Relaxed structures: Mg6LaCu2

The amount of Mn in Mg6LaCu2 was varied, by putting it in place of one Cu atom in cells of 36 and 18 atoms. In each cell the atoms and the lattice relaxed.

Mn substituting for Cu in Mg6LaCu2 (P4/mmm), 12.5% Mn, spin-polarized, relaxed in r2SCAN:
{"group": "I4mm", "cell": {"a": 8.701, "c": 20.92}, "sites": [["Cu", "2a", 0, 0, 0.1859], ["Cu", "2a", 0, 0, 0.6922], ["Cu", "2a", 0, 0, 0.8091], ["Cu", "4b", 0, 0.5, 0.1915], ["Cu", "4b", 0, 0.5, 0.3077], ["La", "8c", 0.2448, 0.2448, 0.7497], ["Mg", "2a", 0, 0, 0.0025], ["Mg", "2a", 0, 0, 0.4981], ["Mg", "4b", 0, 0.5, 0.0008], ["Mg", "8c", 0.25, 0.25, 0.5006], ["Mg", "8d", 0, 0.2486, 0.8885], ["Mg", "8d", 0, 0.2489, 0.6123], ["Mg", "8d", 0, 0.252, 0.1131], ["Mg", "8d", 0, 0.255, 0.3883], ["Mn", "2a", 0, 0, 0.3022]]}

Mn substituting for Cu in Mg6LaCu2 (P4/mmm), 12.5% Mn, spin-polarized, relaxed in PBEsol:
{"group": "I4mm", "cell": {"a": 8.612, "c": 20.839}, "sites": [["Cu", "2a", 0, 0, 0.1876], ["Cu", "2a", 0, 0, 0.6934], ["Cu", "2a", 0, 0, 0.8088], ["Cu", "4b", 0, 0.5, 0.1921], ["Cu", "4b", 0, 0.5, 0.3075], ["La", "8c", 0.2491, 0.2491, 0.7501], ["Mg", "2a", 0, 0, 0.0017], ["Mg", "2a", 0, 0, 0.4989], ["Mg", "4b", 0, 0.5, 0.0003], ["Mg", "8c", 0.2498, 0.2498, 0.5006], ["Mg", "8d", 0, 0.249, 0.6139], ["Mg", "8d", 0, 0.2494, 0.8873], ["Mg", "8d", 0, 0.2517, 0.1135], ["Mg", "8d", 0, 0.252, 0.3868], ["Mn", "2a", 0, 0, 0.3015]]}

Mn substituting for Cu in Mg6LaCu2 (P4/mmm), 25% Mn, spin-polarized, relaxed in r2SCAN:
18
Lattice="-4.3813 4.3813 0 4.3813 4.3813 0 0 -4.3813 -10.4135" pbc="T T T"
Mn -2.191 2.191 -9.302
Cu 2.191 2.191 -9.212
Mg -0.036 -2.191 -7.508
Mg -2.191 -0.036 -7.508
Mg 2.191 0.036 -7.508
Mg 0.036 2.191 -7.508
Mg 0 0 -5.181
Mg -2.191 2.191 -5.227
Mg 0 4.381 -5.181
Mg 2.191 2.191 -5.15
Mg -0.014 2.191 -2.861
Mg -2.191 4.367 -2.861
Mg 2.191 4.395 -2.861
Mg 0.014 6.572 -2.861
Cu 2.191 2.191 -1.333
Cu -2.191 2.191 -1.224
La 0 0 -0.011
La 0 4.381 -0.011

Mn substituting for Cu in Mg6LaCu2 (P4/mmm), 25% Mn, spin-polarized, relaxed in PBEsol:
18
Lattice="-4.3262 4.3262 0 4.3262 4.3262 0 0 -4.3262 -10.3843" pbc="T T T"
La 0 0 -10.381
La 0 4.326 -10.381
Mn -2.163 2.163 -9.284
Cu 2.163 2.163 -9.186
Mg -0.016 -2.163 -7.524
Mg -2.163 -0.016 -7.524
Mg 2.163 0.016 -7.524
Mg 0.016 2.163 -7.524
Mg 0 0 -5.169
Mg -2.163 2.163 -5.212
Mg 2.163 2.163 -5.156
Mg 0 4.326 -5.169
Mg -0.012 2.163 -2.83
Mg -2.163 4.314 -2.83
Mg 2.163 4.338 -2.83
Mg 0.012 6.489 -2.83
Cu 2.163 2.163 -1.287
Cu -2.163 2.163 -1.203
